Relaxed structures: AlBN2

Films of AlBN2 with (010) faces were cut to different thicknesses. Each has the bulk's composition, and bare surfaces. Indices refer to the conventional cell of the ordered crystal (Cm). The in-plane lattice was held at the bulk's, and all atoms relaxed.

The (010) surface of AlBN2 (Cm), 4.0 Å film, relaxed in PBE (VASP):
24
Lattice="10.8536 -0.0365 0 -0.5313 4.8732 0 0 0 15.6728" pbc="T T F"
N 4.255 4.194 6.321
Al 2.162 4.377 6.395
N 7.646 0.273 6.495
N 2.388 1.288 6.458
Al 0.659 2.012 6.532
N 0.145 3.802 6.471
B 4.587 3.006 6.81
B 7.619 3.977 6.835
Al 5.791 0.315 7.836
N 10.539 0.922 7.836
Al 8.648 1.239 7.836
B 2.545 1.874 7.836
N 5.08 2.136 7.836
N 8.016 3.048 7.836
N 2.285 3.253 7.836
B -0.196 4.342 7.836
B 7.619 3.977 8.838
B 4.587 3.006 8.862
Al 0.659 2.012 9.141
N 7.646 0.273 9.178
N 2.388 1.288 9.214
N 0.145 3.802 9.202
Al 2.162 4.377 9.278
N 4.255 4.194 9.352

The (010) surface of AlBN2 (Cm), 5.3 Å film, relaxed in PBE (VASP):
32
Lattice="10.8536 -0.0365 0 -0.5313 4.8732 0 0 0 17.0092" pbc="T T F"
N 4.597 3.829 5.633
N 2.678 0.909 5.671
Al 2.739 4.112 5.732
B 4.927 2.656 6.2
Al 6.035 0.066 6.948
B 2.414 1.436 6.94
N 1.913 2.95 6.98
N 7.872 0.272 7.119
N 5.376 1.846 7.197
Al 0.081 2.798 7.267
N 9.748 4.133 7.323
B 8.225 4.111 7.609
N 2.636 0.807 8.294
Al 8.342 1.494 8.448
B 10.687 0.064 8.489
N 10.354 1.507 8.51
B 4.995 2.519 8.52
N 4.661 3.962 8.5
Al 2.65 3.948 8.561
N 7.797 3.225 8.715
B 3.064 1.692 9.4
Al 5.774 0.343 9.742
N 4.586 1.714 9.687
N -0.317 4.301 9.812
N 2.179 2.727 9.89
N 7.606 0.495 10.029
Al 0.342 2.521 10.061
B 7.576 3.854 10.069
B 10.62 0.201 10.809
Al 8.432 1.658 11.277
N 7.839 3.327 11.338
N 10.29 1.374 11.376

The (010) surface of AlBN2 (Cm), 6.7 Å film, relaxed in PBE (VASP):
40
Lattice="10.8536 -0.0365 0 -0.5313 4.8732 0 0 0 18.3456" pbc="T T F"
N 3.951 3.883 6.369
N 2.811 1.484 6.495
N 0.257 4.185 6.476
Al 2.179 4.501 6.456
N 7.364 0.178 6.607
Al 0.801 2.369 6.584
B 4.057 2.521 6.764
B 7.394 3.916 7.028
Al 5.604 0.136 7.436
N 10.564 1.279 7.638
Al 8.605 1.279 7.658
N 4.943 1.924 7.833
N 8.021 3.035 7.848
B -0.306 4.76 7.778
B 2.619 1.798 7.968
N 1.951 3.095 7.962
N 8.306 0.331 9.173
N 2.606 0.983 9.173
Al 0.386 2.467 9.173
B 4.997 2.629 9.173
B 8.069 3.823 9.173
N 4.738 4.107 9.173
N -0.378 4.152 9.173
Al 2.823 4.163 9.173
B 2.619 1.798 10.377
N 1.951 3.095 10.384
N 4.943 1.924 10.513
N 8.021 3.035 10.498
B -0.306 4.76 10.567
Al 8.605 1.279 10.688
N 10.564 1.279 10.708
Al 5.604 0.136 10.91
B 7.394 3.916 11.318
B 4.057 2.521 11.581
N 7.364 0.178 11.738
Al 0.801 2.369 11.762
N 2.811 1.484 11.851
N 0.257 4.185 11.87
Al 2.179 4.501 11.889
N 3.951 3.883 11.976
